Relaxed structures: MgSc2Zn

Films of MgSc2Zn with (110) faces were cut to different thicknesses. Each has the bulk's composition, and bare surfaces. Indices refer to the conventional cell of the ordered crystal (P4/mmm). The in-plane lattice was held at the bulk's, and all atoms relaxed.

MgSc2Zn (P4/mmm), relaxed in PBEsol:
{"group": "P4/mmm", "cell": {"a": 3.314, "c": 7.432}, "sites": [["Mg", "1c", 0.5, 0.5, 0], ["Sc", "2g", 0, 0, 0.2836], ["Zn", "1d", 0.5, 0.5, 0.5]]}

The (110) surface of MgSc2Zn (P4/mmm), 4.7 Å film, relaxed in r2SCAN:
8
Lattice="7.27 0 0 0 4.7987 0 0 0 15.343" pbc="T T F"
Zn 3.635 0 6.34
Mg 0 0 6.527
Sc 2.096 2.399 6.671
Sc 5.174 2.399 6.671
Sc 2.096 0 8.672
Sc 5.174 0 8.672
Mg 0 2.399 8.816
Zn 3.635 2.399 9.003

The (110) surface of MgSc2Zn (P4/mmm), 4.7 Å film, relaxed in PBEsol:
8
Lattice="7.4304 0 0 0 4.6877 0 0 0 15.343" pbc="T T F"
Zn 3.715 0 6.43
Mg 0 0 6.587
Sc 2.143 2.344 6.642
Sc 5.287 2.344 6.642
Sc 2.143 0 8.701
Sc 5.287 0 8.701
Mg 0 2.344 8.756
Zn 3.715 2.344 8.913

The (110) surface of MgSc2Zn (P4/mmm), 7.0 Å film, relaxed in r2SCAN:
12
Lattice="7.27 0 0 0 4.7987 0 0 0 17.6859" pbc="T T F"
Mg 0 0 6.512
Zn 3.635 0 6.494
Sc 2.059 2.399 6.52
Sc 5.211 2.399 6.52
Sc 2.02 0 8.843
Sc 5.25 0 8.843
Mg 0 2.399 8.843
Zn 3.635 2.399 8.843
Mg 0 0 11.174
Zn 3.635 0 11.192
Sc 2.059 2.399 11.166
Sc 5.211 2.399 11.166

The (110) surface of MgSc2Zn (P4/mmm), 7.0 Å film, relaxed in PBEsol:
12
Lattice="7.4304 0 0 0 4.6877 0 0 0 17.6859" pbc="T T F"
Mg 0 0 6.583
Zn 3.715 0 6.557
Sc 2.127 2.344 6.562
Sc 5.303 2.344 6.562
Sc 2.082 0 8.843
Sc 5.348 0 8.843
Mg 0 2.344 8.843
Zn 3.715 2.344 8.843
Mg 0 0 11.102
Zn 3.715 0 11.129
Sc 2.127 2.344 11.124
Sc 5.303 2.344 11.124

The (110) surface of MgSc2Zn (P4/mmm), 9.4 Å film, relaxed in r2SCAN:
16
Lattice="7.27 0 0 0 4.7987 0 0 0 20.0289" pbc="T T F"
Mg 0 0 6.473
Zn 3.635 0 6.462
Sc 2.068 2.399 6.51
Sc 5.202 2.399 6.51
Sc 2.026 0 8.795
Sc 5.244 0 8.795
Mg 0 2.399 8.794
Zn 3.635 2.399 8.898
Zn 3.635 0 11.131
Mg 0 0 11.235
Sc 2.026 2.399 11.234
Sc 5.244 2.399 11.234
Sc 2.068 0 13.519
Sc 5.202 0 13.519
Mg 0 2.399 13.556
Zn 3.635 2.399 13.567

The (110) surface of MgSc2Zn (P4/mmm), 9.4 Å film, relaxed in PBEsol:
16
Lattice="7.4304 0 0 0 4.6877 0 0 0 20.0289" pbc="T T F"
Mg 0 0 6.584
Zn 3.715 0 6.557
Sc 2.137 2.344 6.572
Sc 5.294 2.344 6.572
Sc 2.094 0 8.834
Sc 5.336 0 8.834
Mg 0 2.344 8.816
Zn 3.715 2.344 8.902
Zn 3.715 0 11.127
Mg 0 0 11.213
Sc 2.094 2.344 11.195
Sc 5.336 2.344 11.195
Mg 0 2.344 13.444
Sc 2.137 0 13.457
Sc 5.294 0 13.457
Zn 3.715 2.344 13.472
